Relaxed structures: HfAuZn4

One point defect at a time was put into HfAuZn4: Zn-on-Hf antisite; Au-on-Hf antisite; Au vacancy. The perfect cell has 36 atoms. Its lattice was held, and the atoms relaxed.

HfAuZn4 (P6/mmm), relaxed in r2SCAN+SOC:
{"group": "P6/mmm", "cell": {"a": 4.298, "c": 5.885}, "sites": [["Au", "1b", 0, 0, 0.5], ["Hf", "1a", 0, 0, 0], ["Zn", "4h", "1/3", "2/3", 0.2517]]}

A neutral Zn-on-Hf antisite in HfAuZn4 (P6/mmm), 36-atom cell, relaxed in r2SCAN:
{"group": "P6/mmm", "cell": {"a": 7.448, "c": 11.804}, "sites": [["Au", "2e", 0, 0, 0.2444], ["Au", "4h", "1/3", "2/3", 0.2442], ["Hf", "1b", 0, 0, 0.5], ["Hf", "2c", "1/3", "2/3", 0], ["Hf", "2d", "1/3", "2/3", 0.5], ["Zn", "1a", 0, 0, 0], ["Zn", "12n", 0, 0.3304, 0.1207], ["Zn", "12n", 0, 0.3334, 0.3709]]}

A neutral Zn-on-Hf antisite in HfAuZn4 (P6/mmm), 36-atom cell, relaxed in PBEsol:
{"group": "P6/mmm", "cell": {"a": 7.405, "c": 11.718}, "sites": [["Au", "2e", 0, 0, 0.2445], ["Au", "4h", "1/3", "2/3", 0.2445], ["Hf", "1b", 0, 0, 0.5], ["Hf", "2c", "1/3", "2/3", 0], ["Hf", "2d", "1/3", "2/3", 0.5], ["Zn", "1a", 0, 0, 0], ["Zn", "12n", 0, 0.3308, 0.1216], ["Zn", "12n", 0, 0.3334, 0.3702]]}

A neutral Au-on-Hf antisite in HfAuZn4 (P6/mmm), 36-atom cell, relaxed in r2SCAN:
{"group": "P6/mmm", "cell": {"a": 7.448, "c": 11.804}, "sites": [["Au", "1a", 0, 0, 0], ["Au", "2e", 0, 0, 0.2542], ["Au", "4h", "1/3", "2/3", 0.2434], ["Hf", "1b", 0, 0, 0.5], ["Hf", "2c", "1/3", "2/3", 0], ["Hf", "2d", "1/3", "2/3", 0.5], ["Zn", "12n", 0, 0.3303, 0.1222], ["Zn", "12n", 0, 0.3343, 0.3718]]}

A neutral Au-on-Hf antisite in HfAuZn4 (P6/mmm), 36-atom cell, relaxed in PBEsol:
{"group": "P6/mmm", "cell": {"a": 7.405, "c": 11.718}, "sites": [["Au", "1a", 0, 0, 0], ["Au", "2e", 0, 0, 0.2534], ["Au", "4h", "1/3", "2/3", 0.2438], ["Hf", "1b", 0, 0, 0.5], ["Hf", "2c", "1/3", "2/3", 0], ["Hf", "2d", "1/3", "2/3", 0.5], ["Zn", "12n", 0, 0.3307, 0.1232], ["Zn", "12n", 0, 0.3342, 0.371]]}

A neutral Au vacancy in HfAuZn4 (P6/mmm), 36-atom cell, relaxed in r2SCAN:
{"group": "P6/mmm", "cell": {"a": 7.448, "c": 11.804}, "sites": [["Au", "1b", 0, 0, 0.5], ["Au", "2c", "1/3", "2/3", 0], ["Au", "2d", "1/3", "2/3", 0.5], ["Hf", "2e", 0, 0, 0.2443], ["Hf", "4h", "1/3", "2/3", 0.249], ["Zn", "12n", 0, 0.331, 0.1245], ["Zn", "12n", 0, 0.3325, 0.3764]]}

A neutral Au vacancy in HfAuZn4 (P6/mmm), 36-atom cell, relaxed in PBEsol:
{"group": "P6/mmm", "cell": {"a": 7.405, "c": 11.718}, "sites": [["Au", "1b", 0, 0, 0.5], ["Au", "2c", "1/3", "2/3", 0], ["Au", "2d", "1/3", "2/3", 0.5], ["Hf", "2e", 0, 0, 0.2444], ["Hf", "4h", "1/3", "2/3", 0.2488], ["Zn", "12n", 0, 0.3309, 0.1233], ["Zn", "12n", 0, 0.3326, 0.3767]]}

A neutral Au vacancy in HfAuZn4 (P6/mmm), 36-atom cell, relaxed in r2SCAN+SOC:
{"group": "P6/mmm", "cell": {"a": 7.444, "c": 11.769}, "sites": [["Au", "1b", 0, 0, 0.5], ["Au", "2c", "1/3", "2/3", 0], ["Au", "2d", "1/3", "2/3", 0.5], ["Hf", "2e", 0, 0, 0.2443], ["Hf", "4h", "1/3", "2/3", 0.249], ["Zn", "12n", 0, 0.3309, 0.1242], ["Zn", "12n", 0, 0.3325, 0.3769]]}
